Relaxed structures: Ba6HfO8

In Ba6HfO8, a fraction x of the Ba atoms was replaced by Pb. Every composition used one cell of 15 atoms with 6 of these sites, and the atoms and the lattice relaxed.

Ba6HfO8 (Fm-3m), relaxed in HSE06 (VASP):
{"group": "Fm-3m", "cell": {"a": 10.728}, "sites": [["Ba", "24d", 0, 0.25, 0.25], ["Hf", "4a", 0, 0, 0], ["O", "8c", 0.25, 0.25, 0.25], ["O", "24e", 0, 0, 0.199]]}

Ba6HfO8 (Fm-3m), relaxed in PBEsol (VASP):
{"group": "Fm-3m", "cell": {"a": 10.655}, "sites": [["Ba", "24d", 0, 0.25, 0.25], ["Hf", "4a", 0, 0, 0], ["O", "8c", 0.25, 0.25, 0.25], ["O", "24e", 0, 0, 0.1999]]}

Ba4Pb2HfO8 (I4/mmm), unstable to distortion according to a learned potential, relaxed in PBEsol (VASP):
{"group": "I4/mmm", "cell": {"a": 7.468, "c": 10.403}, "sites": [["Ba", "8f", 0.25, 0.25, 0.25], ["Hf", "2a", 0, 0, 0], ["O", "4d", 0, 0.5, 0.25], ["O", "4e", 0, 0, 0.2006], ["O", "8h", 0.2025, 0.2025, 0], ["Pb", "4c", 0, 0.5, 0]]}

Ba4Pb2HfO8 (I4/mmm), unstable to distortion according to a learned potential, relaxed in r2SCAN (VASP):
{"group": "I4/mmm", "cell": {"a": 7.531, "c": 10.49}, "sites": [["Ba", "8f", 0.25, 0.25, 0.25], ["Hf", "2a", 0, 0, 0], ["O", "4d", 0, 0.5, 0.25], ["O", "4e", 0, 0, 0.1993], ["O", "8h", 0.2013, 0.2013, 0], ["Pb", "4c", 0, 0.5, 0]]}

Ba2Pb4HfO8 (I4/mmm), unstable to distortion according to a learned potential, relaxed in PBEsol (VASP):
{"group": "I4/mmm", "cell": {"a": 7.307, "c": 10.403}, "sites": [["Ba", "4c", 0, 0.5, 0], ["Hf", "2a", 0, 0, 0], ["O", "4d", 0, 0.5, 0.25], ["O", "4e", 0, 0, 0.2059], ["O", "8h", 0.2034, 0.2034, 0], ["Pb", "8f", 0.25, 0.25, 0.25]]}

Ba2Pb4HfO8 (I4/mmm), unstable to distortion according to a learned potential, relaxed in r2SCAN (VASP):
{"group": "I4/mmm", "cell": {"a": 7.36, "c": 10.482}, "sites": [["Ba", "4c", 0, 0.5, 0], ["Hf", "2a", 0, 0, 0], ["O", "4d", 0, 0.5, 0.25], ["O", "4e", 0, 0, 0.2048], ["O", "8h", 0.2022, 0.2022, 0], ["Pb", "8f", 0.25, 0.25, 0.25]]}

BaPb5HfO8 (Immm), unstable to distortion according to a learned potential, relaxed in PBEsol (VASP):
{"group": "Immm", "cell": {"a": 7.177, "b": 7.345, "c": 10.295}, "sites": [["Ba", "2d", 0, 0.5, 0], ["Hf", "2a", 0, 0, 0], ["O", "4i", 0, 0, 0.2066], ["O", "4j", 0, 0.5, 0.2513], ["O", "8n", 0.2066, 0.2037, 0], ["Pb", "2b", 0, 0.5, 0.5], ["Pb", "8k", 0.25, 0.25, 0.25]]}

BaPb5HfO8 (Immm), unstable to distortion according to a learned potential, relaxed in r2SCAN (VASP):
{"group": "Immm", "cell": {"a": 7.222, "b": 7.397, "c": 10.367}, "sites": [["Ba", "2d", 0, 0.5, 0], ["Hf", "2a", 0, 0, 0], ["O", "4i", 0, 0, 0.2055], ["O", "4j", 0, 0.5, 0.2522], ["O", "8n", 0.2059, 0.202, 0], ["Pb", "2b", 0, 0.5, 0.5], ["Pb", "8k", 0.25, 0.25, 0.25]]}

Pb6HfO8 (Fm-3m), unstable to distortion according to a learned potential, relaxed in PBEsol (VASP):
{"group": "Fm-3m", "cell": {"a": 10.201}, "sites": [["Hf", "4a", 0, 0, 0], ["O", "8c", 0.25, 0.25, 0.25], ["O", "24e", 0, 0, 0.2069], ["Pb", "24d", 0, 0.25, 0.25]]}

Pb6HfO8 (Fm-3m), unstable to distortion according to a learned potential, relaxed in r2SCAN (VASP):
{"group": "Fm-3m", "cell": {"a": 10.265}, "sites": [["Hf", "4a", 0, 0, 0], ["O", "8c", 0.25, 0.25, 0.25], ["O", "24e", 0, 0, 0.2059], ["Pb", "24d", 0, 0.25, 0.25]]}
